Crystal record: Mn3Se4 (P63/m)

Mn3Se4 was derived from Ti3Se4 (P63/m) by replacing Ti by Mn.

Method
VASP relaxed the cell in PBEsol, with PBE PAW potentials (Mn_pv, Se), a 500 eV cutoff, Gaussian smearing of 0.1 eV. That geometry also served for the hybrid HSE06 (VASP) and r2SCAN (VASP). A copy was also relaxed with the machine-learned potential PET-OMat-S.

Computing times, on virtual CPUs of a shared AMD EPYC server
Method | k-points | One run
PBEsol (VASP) | 4×4×9 | not given
r2SCAN (VASP) | 4×4×9 | not given
SCAN+rVV10 (VASP) | 4×4×9 | not given
HSE06 (VASP) | 2×2×5 | not given
PET-OMat-S | n/a | under 1 s on 1 CPU
PBEsol+DMFT (w2dynamics) | 10×4×4 | 13 min on 8 CPUs
One run is the wall time to compute the 14-atom cell from scratch, at fixed geometry with those k-points, plus any analysis of its bands, orbitals and charges, which differs between methods. DMFT's k-points and times are for primitive cells, which can have fewer atoms, and one run covers its bands and all the iterations of its loop.

The formation energy's elemental references include antiferromagnetic fcc Mn. The density of states is a broadened average over interpolated bands, and can be 20% or more from the value at the Fermi level itself. The spins were started parallel, and another order may lie lower.

Properties
Property | Method and value
Formation energy (eV/atom) | PBEsol gives −0.382, PET-OMat-S gives −0.420
Spin moment per atom (μB) | PBEsol gives 1.21, HSE06 gives 1.81, r2SCAN gives 1.54
Volume per atom (Å³) | PBEsol gives 18.81, PET-OMat-S gives 22.39
Bulk modulus (GPa) | PET-OMat-S gives 19
Density of states within 0.4 eV of E_F (states/eV per atom) | PBEsol gives 0.71, r2SCAN gives 0.63

It has no band gap in PBEsol, and the states at the Fermi level are mainly Mn d. Dynamical mean-field theory (PBEsol+DMFT in w2dynamics; U = 6 eV and J = 0.76 eV on Mn d; a static U of 3 eV on Se p) describes the paramagnet at 600 K. Such results depend on U and J, and some true Mott insulators stay metals. The paramagnet is a bad metal, in which d electrons of Mn scatter too strongly to form quasiparticles, so it has no mass enhancement. It has unscreened d moments of up to 3.2 μB.

Stability
At 0 K, PET-OMat-S finds no imaginary vibration in a supercell of 56 atoms.

Structure
data_Mn3Se4
_symmetry_space_group_name_H-M 'P63/m'
_symmetry_Int_Tables_number 176
_cell_length_a 9.272
_cell_length_b 9.272
_cell_length_c 3.537
_cell_angle_alpha 90
_cell_angle_beta 90
_cell_angle_gamma 120
loop_
_atom_site_label
_atom_site_fract_x
_atom_site_fract_y
_atom_site_fract_z
Mn1 0.489 0.132 0.25
Se1 0.3333 0.6667 0.25
Se2 0.3452 0.3011 0.25